Relaxed structures: In

A uniaxial stress strained pure In along [001]. Positive strain is tensile. The atoms and the rest of the lattice relaxed, so that the only stress is the imposed one.

In (I4/mmm), relaxed in PBEsol+D3 (GPAW):
{"group": "I4/mmm", "cell": {"a": 3.178, "c": 4.864}, "sites": [["In", "2a", 0, 0, 0]]}

In (I4/mmm), relaxed in SCAN (VASP):
{"group": "I4/mmm", "cell": {"a": 3.203, "c": 5.091}, "sites": [["In", "2a", 0, 0, 0]]}

In (I4/mmm), relaxed in TM (VASP):
{"group": "I4/mmm", "cell": {"a": 3.195, "c": 4.891}, "sites": [["In", "2a", 0, 0, 0]]}

In (I4/mmm), +1% uniaxial strain along [001], relaxed in r2SCAN (VASP):
{"group": "I4/mmm", "cell": {"a": 3.231, "c": 5.062}, "sites": [["In", "2a", 0, 0, 0]]}

In (I4/mmm), +1% uniaxial strain along [001], relaxed in PBEsol (VASP):
{"group": "I4/mmm", "cell": {"a": 3.204, "c": 5.001}, "sites": [["In", "2a", 0, 0, 0]]}

In (I4/mmm), +1% uniaxial strain along [001], relaxed in PBEsol+D3 (GPAW):
{"group": "I4/mmm", "cell": {"a": 3.168, "c": 4.913}, "sites": [["In", "2a", 0, 0, 0]]}

In (I4/mmm), +1% uniaxial strain along [001], relaxed in TM (VASP):
{"group": "I4/mmm", "cell": {"a": 3.185, "c": 4.94}, "sites": [["In", "2a", 0, 0, 0]]}

In (I4/mmm), +2% uniaxial strain along [001], relaxed in r2SCAN (VASP):
{"group": "I4/mmm", "cell": {"a": 3.221, "c": 5.112}, "sites": [["In", "2a", 0, 0, 0]]}

In (I4/mmm), +2% uniaxial strain along [001], relaxed in PBEsol (VASP):
{"group": "I4/mmm", "cell": {"a": 3.193, "c": 5.051}, "sites": [["In", "2a", 0, 0, 0]]}

In (I4/mmm), +2% uniaxial strain along [001], relaxed in PBEsol+D3 (GPAW):
{"group": "I4/mmm", "cell": {"a": 3.158, "c": 4.962}, "sites": [["In", "2a", 0, 0, 0]]}

In (I4/mmm), +2% uniaxial strain along [001], relaxed in TM (VASP):
{"group": "I4/mmm", "cell": {"a": 3.176, "c": 4.989}, "sites": [["In", "2a", 0, 0, 0]]}

In (I4/mmm), +3% uniaxial strain along [001], relaxed in r2SCAN (VASP):
{"group": "I4/mmm", "cell": {"a": 3.211, "c": 5.162}, "sites": [["In", "2a", 0, 0, 0]]}

In (I4/mmm), +3% uniaxial strain along [001], relaxed in PBEsol (VASP):
{"group": "I4/mmm", "cell": {"a": 3.184, "c": 5.1}, "sites": [["In", "2a", 0, 0, 0]]}

In (I4/mmm), +3% uniaxial strain along [001], relaxed in PBEsol+D3 (GPAW):
{"group": "I4/mmm", "cell": {"a": 3.147, "c": 5.01}, "sites": [["In", "2a", 0, 0, 0]]}

In (I4/mmm), +3% uniaxial strain along [001], relaxed in SCAN (VASP):
{"group": "I4/mmm", "cell": {"a": 3.164, "c": 5.244}, "sites": [["In", "2a", 0, 0, 0]]}

In (I4/mmm), +3% uniaxial strain along [001], relaxed in TM (VASP):
{"group": "I4/mmm", "cell": {"a": 3.163, "c": 5.038}, "sites": [["In", "2a", 0, 0, 0]]}

In (I4/mmm), +3% uniaxial strain along [001], other dimensions held, relaxed in r2SCAN (VASP):
{"group": "I4/mmm", "cell": {"a": 3.242, "c": 5.162}, "sites": [["In", "2a", 0, 0, 0]]}

In (I4/mmm), +3% uniaxial strain along [001], other dimensions held, relaxed in PBEsol (VASP):
{"group": "I4/mmm", "cell": {"a": 3.213, "c": 5.1}, "sites": [["In", "2a", 0, 0, 0]]}

In (I4/mmm), +3% uniaxial strain along [001], other dimensions held, relaxed in PBEsol+D3 (GPAW):
{"group": "I4/mmm", "cell": {"a": 3.178, "c": 5.01}, "sites": [["In", "2a", 0, 0, 0]]}

In (I4/mmm), +3% uniaxial strain along [001], other dimensions held, relaxed in TM (VASP):
{"group": "I4/mmm", "cell": {"a": 3.195, "c": 5.038}, "sites": [["In", "2a", 0, 0, 0]]}
